Relaxed structures: GaBO3

In GaBO3, every Ga atom was replaced by Al, Sc or Mn. Each began in the structure of GaBO3, and the atoms and the lattice relaxed within its symmetry.

MnBO3 (R-3c), spin-polarized, unstable to distortion according to a learned potential, relaxed in PBE (VASP):
{"group": "R-3c", "cell": {"a": 4.653, "c": 14.73}, "sites": [["B", "6a", 0, 0, 0.25], ["Mn", "6b", 0, 0, 0], ["O", "18e", 0, 0.2986, 0.75]]}

ScBO3 (R-3c), held on the lattice of GaBO3, relaxed in PBE (VASP):
{"group": "R-3c", "cell": {"a": 4.632, "c": 14.431}, "sites": [["B", "6a", 0, 0, 0.25], ["O", "18e", 0, 0.2934, 0.25], ["Sc", "6b", 0, 0, 0]]}
